Crystal record: MgZr4Ag (P4/mmm)

This crystal was built from MgZr4Cu (P4/mmm) by replacing Cu by Ag.

Method
We optimised the atoms and lattice with plane-wave r2SCAN in our DFT code, keeping the symmetry. For comparison we relaxed it with the hybrid HSE06 (our DFT code).

Computing times, on virtual CPUs of a shared AMD EPYC server
Method | k-points | One run
r2SCAN (our DFT code) | 13×13×3 | 49 s on 1 CPU
r2SCAN+SOC (our DFT code) | 13×13×3 | 2.3 min on 2 CPUs
HSE06 (our DFT code) | 11×11×3 | 40 s on 6 CPUs
One run is the wall time to compute the 6-atom cell from scratch, at fixed geometry with those k-points, plus any analysis of its bands, orbitals and charges, which differs between methods.

The plasma energy is the unscreened one, from the bands' slopes on the Fermi surface, which was sampled on a fine grid of its own, and not on the k-mesh. It is not the plasmon's energy, which is shifted by transitions between bands. Among metals that have been measured, Drude fits to optical data mostly come within 10% of such values for simple and noble metals. They are up to about 40% lower for transition metals and their compounds, and lower still for strongly correlated ones. The mean over directions is a root mean square. The resistivity is only the part that phonons cause in a perfect, ordered crystal, by the Boltzmann equation with harmonic phonons and no thermal expansion. In tests, half of 74 compounds measured 1.1 to 2 times r2SCAN's value, or 1.2 to 2.1 times PBEsol's, in part from their defects. A quarter measured more, carbides often several times as much, and a few about a third less than was computed. The mean over directions is the inverse of the mean conductivity, and is near a polycrystal's value. HSE06 tends to make a metal's bands too wide and its moments too large, so a GGA is often nearer to measurement.

Structure
The crystal is tetragonal (P4/mmm). Its primitive cell in fractional coordinates:
a, b, c = 3.144, 3.144, 13.556 Å; α, β, γ = 90°, 90°, 90°
Mg 0 0 0
Ag 0.5 0.5 0.5
Zr 0 0 0.3473
Zr 0 0 0.6527
Zr 0.5 0.5 0.1852
Zr 0.5 0.5 0.8148

Properties
Method | Formation energy (eV/atom) | Volume per atom (Å³) | Resistivity from phonons at 300 K (mean over directions), in μΩ cm | Drude plasma energy (mean over directions), in eV
r2SCAN | −0.047 | 22.33 | 53.7 | 3.33
HSE06 | −0.049 | 22.64 | n/a | n/a

It has no band gap in r2SCAN, and the states at the Fermi level are mainly Zr d. It has none in HSE06 either. LDA in the program VASP disagrees on the volume per atom, giving 20.63 Å³.

Stability
At 0 K, r2SCAN finds no imaginary vibration in a supercell of 192 atoms.